Relaxed structures: Eu3SnZnTe5

Biaxial strain was applied to Eu3SnZnTe5 in the (0001) plane. Positive strain is tensile. The atoms and the rest of the lattice relaxed, so that the only stress is the imposed one.

Eu3SnZnTe5 (R3m), spin-polarized, relaxed in r2SCAN:
{"group": "R3m", "cell": {"a": 4.502, "c": 55.383}, "sites": [["Eu", "3a", 0, 0, 0.105], ["Eu", "3a", 0, 0, 0.2976], ["Eu", "3a", 0, 0, 0.7012], ["Sn", "3a", 0, 0, 0.8948], ["Te", "3a", 0, 0, 0.1951], ["Te", "3a", 0, 0, 0.4029], ["Te", "3a", 0, 0, 0.5955], ["Te", "3a", 0, 0, 0.8072], ["Te", "3a", 0, 0, 0.9994], ["Zn", "3a", 0, 0, 0.5013]]}

Eu3SnZnTe5 (R3m), -1.5% biaxial strain in the (0001) plane, spin-polarized, relaxed in PBEsol:
{"group": "R3m", "cell": {"a": 4.333, "c": 55.337}, "sites": [["Eu", "3a", 0, 0, 0.2988], ["Eu", "3a", 0, 0, 0.7014], ["Eu", "3a", 0, 0, 0.8958], ["Sn", "3a", 0, 0, 0.1049], ["Te", "3a", 0, 0, 0.0001], ["Te", "3a", 0, 0, 0.1932], ["Te", "3a", 0, 0, 0.4036], ["Te", "3a", 0, 0, 0.5974], ["Te", "3a", 0, 0, 0.8054], ["Zn", "3a", 0, 0, 0.4993]]}

Eu3SnZnTe5 (R3m), -1.5% biaxial strain in the (0001) plane, spin-polarized, relaxed in r2SCAN:
{"group": "R3m", "cell": {"a": 4.435, "c": 56.133}, "sites": [["Eu", "3a", 0, 0, 0.1049], ["Eu", "3a", 0, 0, 0.2977], ["Eu", "3a", 0, 0, 0.7012], ["Sn", "3a", 0, 0, 0.8949], ["Te", "3a", 0, 0, 0.195], ["Te", "3a", 0, 0, 0.4028], ["Te", "3a", 0, 0, 0.5956], ["Te", "3a", 0, 0, 0.8073], ["Te", "3a", 0, 0, 0.9995], ["Zn", "3a", 0, 0, 0.5011]]}

Eu3SnZnTe5 (R3m), +1.5% biaxial strain in the (0001) plane, spin-polarized, relaxed in PBEsol:
{"group": "R3m", "cell": {"a": 4.465, "c": 53.652}, "sites": [["Eu", "3a", 0, 0, 0.2987], ["Eu", "3a", 0, 0, 0.7018], ["Eu", "3a", 0, 0, 0.8954], ["Sn", "3a", 0, 0, 0.1051], ["Te", "3a", 0, 0, 0.0003], ["Te", "3a", 0, 0, 0.1932], ["Te", "3a", 0, 0, 0.4039], ["Te", "3a", 0, 0, 0.5973], ["Te", "3a", 0, 0, 0.8053], ["Zn", "3a", 0, 0, 0.4989]]}

Eu3SnZnTe5 (R3m), +1.5% biaxial strain in the (0001) plane, spin-polarized, relaxed in r2SCAN:
{"group": "R3m", "cell": {"a": 4.57, "c": 54.619}, "sites": [["Eu", "3a", 0, 0, 0.1053], ["Eu", "3a", 0, 0, 0.2974], ["Eu", "3a", 0, 0, 0.7013], ["Sn", "3a", 0, 0, 0.8948], ["Te", "3a", 0, 0, 0.1952], ["Te", "3a", 0, 0, 0.4029], ["Te", "3a", 0, 0, 0.5953], ["Te", "3a", 0, 0, 0.8072], ["Te", "3a", 0, 0, 0.9993], ["Zn", "3a", 0, 0, 0.5015]]}

Eu3SnZnTe5 (R3m), +3% biaxial strain in the (0001) plane, spin-polarized, relaxed in PBEsol:
{"group": "R3m", "cell": {"a": 4.531, "c": 52.747}, "sites": [["Eu", "3a", 0, 0, 0.2987], ["Eu", "3a", 0, 0, 0.702], ["Eu", "3a", 0, 0, 0.895], ["Sn", "3a", 0, 0, 0.1052], ["Te", "3a", 0, 0, 0.0005], ["Te", "3a", 0, 0, 0.1932], ["Te", "3a", 0, 0, 0.4042], ["Te", "3a", 0, 0, 0.5972], ["Te", "3a", 0, 0, 0.8053], ["Zn", "3a", 0, 0, 0.4986]]}

Eu3SnZnTe5 (R3m), +3% biaxial strain in the (0001) plane, spin-polarized, relaxed in r2SCAN:
{"group": "R3m", "cell": {"a": 4.637, "c": 53.815}, "sites": [["Eu", "3a", 0, 0, 0.2987], ["Eu", "3a", 0, 0, 0.7028], ["Eu", "3a", 0, 0, 0.8944], ["Sn", "3a", 0, 0, 0.1053], ["Te", "3a", 0, 0, 0.0009], ["Te", "3a", 0, 0, 0.1929], ["Te", "3a", 0, 0, 0.4048], ["Te", "3a", 0, 0, 0.5971], ["Te", "3a", 0, 0, 0.8048], ["Zn", "3a", 0, 0, 0.4982]]}

Eu3SnZnTe5 (R3m), +3% biaxial strain in the (0001) plane, other dimensions held, spin-polarized, relaxed in PBEsol:
{"group": "R3m", "cell": {"a": 4.531, "c": 54.508}, "sites": [["Eu", "3a", 0, 0, 0.2988], ["Eu", "3a", 0, 0, 0.702], ["Eu", "3a", 0, 0, 0.8953], ["Sn", "3a", 0, 0, 0.1051], ["Te", "3a", 0, 0, 0.0004], ["Te", "3a", 0, 0, 0.1934], ["Te", "3a", 0, 0, 0.4039], ["Te", "3a", 0, 0, 0.5974], ["Te", "3a", 0, 0, 0.8051], ["Zn", "3a", 0, 0, 0.4987]]}

Eu3SnZnTe5 (R3m), +3% biaxial strain in the (0001) plane, other dimensions held, spin-polarized, relaxed in r2SCAN:
{"group": "R3m", "cell": {"a": 4.637, "c": 55.384}, "sites": [["Eu", "3a", 0, 0, 0.2988], ["Eu", "3a", 0, 0, 0.7027], ["Eu", "3a", 0, 0, 0.8947], ["Sn", "3a", 0, 0, 0.1052], ["Te", "3a", 0, 0, 0.0008], ["Te", "3a", 0, 0, 0.193], ["Te", "3a", 0, 0, 0.4046], ["Te", "3a", 0, 0, 0.5972], ["Te", "3a", 0, 0, 0.8047], ["Zn", "3a", 0, 0, 0.4984]]}
